Computed properties of K8SeO3 (Pm-3m)

This crystal was modelled from Li2S (Fm-3m) by replacing 25% of the S by Se in an ordered pattern, then replacing Li by K, then replacing S by O.

We optimised the atoms and lattice with plane-wave PBE in VASP, keeping the symmetry. We then ran r2SCAN (GPAW) and PBEsol (GPAW) on the result. For comparison we relaxed it with the machine-learned potential MACE-MPA-0+D3(BJ).

Computing times, on virtual CPUs of a shared server
Method | k-points | One run
PBE (VASP) | 3×3×3 | not given
PBEsol (GPAW) | 3×3×3 | 2.3 min on 2 CPUs
r2SCAN (GPAW) | 3×3×3 | 6.9 min on 2 CPUs
MACE-MPA-0+D3(BJ) | n/a | under 1 s on 1 CPU
One run is the wall time to compute the 12-atom cell from scratch, at fixed geometry with those k-points, plus any analysis of its bands, orbitals and charges, which differs between methods.

A machine-learned potential finds that this structure, once disturbed, distorts and gains at least 17 meV per atom.

Property | Method and value
Band gap (eV) | PBE gives 1.40, r2SCAN gives 1.77, PBEsol gives 1.36
Formation energy (eV/atom) | PBE gives −0.982, MACE-MPA-0+D3(BJ) gives −1.126
Volume per atom (Å³) | PBE gives 26.70, MACE-MPA-0+D3(BJ) gives 25.43
Mean static permittivity | PBE gives 11.7
Bulk modulus (GPa) | PBE gives 22, MACE-MPA-0+D3(BJ) gives 27
Harmonic-mean electron mass (m_e) | PBE gives 0.368, PBEsol gives 0.357
Harmonic-mean hole mass (m_e) | PBEsol gives 4.31
Long-wavelength refractive index | PBE gives 1.82

In PBE the gap is direct; the valence edge is mainly O p; the conduction edge is mainly K s.

At 0 K, PBE finds it unstable, with imaginary vibration at the zone centre (down to 49i cm⁻¹).

data_K8SeO3
_symmetry_space_group_name_H-M 'Pm-3m'
_symmetry_Int_Tables_number 221
_cell_length_a 6.843
_cell_length_b 6.843
_cell_length_c 6.843
_cell_angle_alpha 90
_cell_angle_beta 90
_cell_angle_gamma 90
loop_
_atom_site_label
_atom_site_fract_x
_atom_site_fract_y
_atom_site_fract_z
K1 0.2641 0.2641 0.2641
Se1 0 0 0
O1 0 0.5 0.5